Computed properties of Ba2Cu4Sn3Bi (P-4m2)

This crystal was built from Ba2Pd4Sn3Bi (P-4m2) by replacing Pd by Cu.

How was it computed?
r2SCAN: meta-GGA DFT (our DFT code), gave the structure
PBEsol: plane-wave DFT (our DFT code), relaxed for itself
PET-OMat-S: machine-learned potential, relaxed for itself
HISS: hybrid DFT (our DFT code), relaxed for itself

Computing times, on virtual CPUs of a shared AMD EPYC server
Method | k-points | One run
r2SCAN (our DFT code) | 6×6×3 | 99 s on 1 CPU
r2SCAN (GPAW) | 6×6×3 | not given
PBEsol (our DFT code) | 6×6×3 | 50 s on 1 CPU
r2SCAN (our DFT code, second run) | 6×6×3 | 56 s on 1 CPU
HSE06 (our DFT code) | 6×6×3 | 2 min on 6 CPUs
HISS (our DFT code) | 6×6×3 | 1.7 min on 6 CPUs
PET-OMat-S | n/a | under 1 s on 1 CPU
One run is the wall time to compute the 10-atom cell from scratch, at fixed geometry with those k-points, plus any analysis of its bands, orbitals and charges, which differs between methods.

HISS tends to make a metal's bands too wide and its moments too large, so a GGA is often nearer to measurement. HISS is a doubly range-separated hybrid on PBE, with exact exchange only at middle range. The density of states is a broadened average over interpolated bands, and can be 20% or more from the value at the Fermi level itself.

Where are the atoms?
data_Ba2Cu4Sn3Bi
_symmetry_space_group_name_H-M 'P-4m2'
_symmetry_Int_Tables_number 115
_cell_length_a 4.707
_cell_length_b 4.707
_cell_length_c 10.877
_cell_angle_alpha 90
_cell_angle_beta 90
_cell_angle_gamma 90
loop_
_atom_site_label
_atom_site_fract_x
_atom_site_fract_y
_atom_site_fract_z
Cu1 0 0 0
Cu2 0.5 0.5 0
Cu3 0.5 0 0.3646
Sn1 0.5 0.5 0.5
Sn2 0.5 0 0.118
Ba1 0 0.5 0.239
Bi1 0 0 0.5

What does the calculation predict?
Formation energy (eV/atom): r2SCAN gives −0.345, PBEsol gives −0.350, PET-OMat-S gives −0.324
Volume per atom (Å³): r2SCAN gives 24.10, PBEsol gives 23.27, PET-OMat-S gives 24.64, HISS gives 24.27
Density of states at E_F (states/eV per atom): r2SCAN gives 0.45, PBEsol gives 0.46, HISS gives 0.38
Highest phonon at Γ (cm⁻¹): PBEsol gives 170, PET-OMat-S gives 154

It has no band gap in r2SCAN. It has none in HSE06 or HISS either.

What is known of its stability?
At 0 K, PET-OMat-S finds a vibration that is very soft or unstable.